Relaxed structures: Cs2UO4

In Cs2UO4, one U atom in 5 was replaced by V or Nb. All runs used one cell of 35 atoms, in which the atoms and the lattice relaxed.

Cs2UO4 (I4/mmm), relaxed in PBEsol:
{"group": "I4/mmm", "cell": {"a": 4.371, "c": 14.833}, "sites": [["Cs", "4e", 0, 0, 0.3449], ["O", "4c", 0, 0.5, 0], ["O", "4e", 0, 0, 0.13], ["U", "2a", 0, 0, 0]]}

V substituting for U in Cs2UO4 (I4/mmm), 1 in 5, spin-polarized, relaxed in PBEsol:
35
Lattice="-8.9206 4.3977 0 4.5681 9.011 0 -6.7444 -2.3066 -7.1913" pbc="T T T"
O -2.225 6.653 -5.732
O -11.117 2.132 -5.291
O -6.686 2.204 -5.285
Cs -4.289 4.583 -5.172
O -11.153 6.427 -5.244
O -6.859 6.685 -5.247
Cs -4.324 8.782 -5.098
Cs -9.042 8.971 -5.083
Cs -4.42 0.054 -4.852
Cs -8.895 4.363 -4.911
Cs -6.597 6.759 -2.351
Cs -2.151 6.67 -2.291
Cs -2.148 2.077 -2.105
Cs -6.866 2.267 -2.12
O -4.408 8.734 -1.958
O -0.115 8.992 -1.956
Cs -6.466 11.288 -2.03
O -4.372 4.439 -1.911
O 0.058 4.511 -1.918
O -8.969 4.346 -1.471
O -4.603 2.322 -0.006
O 0.217 2.266 -0.006
U -4.355 4.42 -0.006
O -2.118 4.394 -0.006
U 0.072 4.549 -0.006
O 2.209 4.481 -0.006
O -6.644 4.661 -0.006
V -8.377 4.941 -0.006
O -4.327 6.599 -0.006
O 0.003 6.702 -0.006
U -4.424 8.754 -0.006
O -2.162 8.836 -0.006
U -0.095 8.977 -0.006
O 1.836 9.043 -0.006
O -4.367 10.69 -0.006

V substituting for U in Cs2UO4 (I4/mmm), 1 in 5, spin-polarized, relaxed in r2SCAN:
35
Lattice="-8.9884 4.4363 0 4.6017 9.0879 0 -6.7951 -2.3258 -7.2665" pbc="T T T"
O -2.239 6.716 -5.808
O -11.201 2.156 -5.371
O -6.737 2.227 -5.364
O -11.235 6.479 -5.322
O -6.908 6.75 -5.322
Cs -4.32 4.613 -5.215
Cs -4.356 8.865 -5.14
Cs -9.111 9.052 -5.129
Cs -4.46 0.046 -4.898
Cs -8.966 4.398 -4.948
Cs -6.654 6.808 -2.38
Cs -2.171 6.724 -2.33
Cs -2.162 2.103 -2.138
Cs -6.918 2.29 -2.149
Cs -6.514 11.375 -2.063
O -4.439 8.805 -1.956
O -0.113 9.076 -1.956
O -4.406 4.481 -1.907
O 0.058 4.552 -1.914
O -9.034 4.391 -1.47
O 0.218 2.272 -0.006
O -4.633 2.361 -0.006
O -2.127 4.436 -0.006
U -4.388 4.461 -0.006
O 2.21 4.513 -0.006
U 0.072 4.588 -0.006
O -6.709 4.71 -0.006
V -8.443 4.986 -0.006
O -4.362 6.662 -0.006
O 0.005 6.763 -0.006
U -4.456 8.825 -0.006
O -2.151 8.917 -0.006
U -0.094 9.05 -0.006
O 1.831 9.114 -0.006
O -4.405 10.759 -0.006

Nb substituting for U in Cs2UO4 (I4/mmm), 1 in 5, spin-polarized, relaxed in PBEsol:
{"group": "I4/m", "cell": {"a": 9.638, "c": 14.892}, "sites": [["Cs", "4e", 0, 0, 0.3431], ["Cs", "16i", 0.0961, 0.7079, 0.1553], ["Nb", "2a", 0, 0, 0], ["O", "4c", 0, 0.5, 0], ["O", "4e", 0, 0, 0.1297], ["O", "8h", 0.096, 0.1911, 0], ["O", "8h", 0.0989, 0.2015, 0.5], ["O", "16i", 0.1032, 0.6997, 0.3711], ["U", "8h", 0.1053, 0.6986, 0.5]]}

Nb substituting for U in Cs2UO4 (I4/mmm), 1 in 5, spin-polarized, relaxed in r2SCAN:
{"group": "I4/m", "cell": {"a": 9.709, "c": 15.074}, "sites": [["Cs", "4e", 0, 0, 0.3432], ["Cs", "16i", 0.0968, 0.7067, 0.156], ["Nb", "2a", 0, 0, 0], ["O", "4c", 0, 0.5, 0], ["O", "4e", 0, 0, 0.1289], ["O", "8h", 0.0949, 0.1896, 0], ["O", "8h", 0.1002, 0.2012, 0.5], ["O", "16i", 0.1033, 0.6992, 0.373], ["U", "8h", 0.105, 0.6986, 0.5]]}
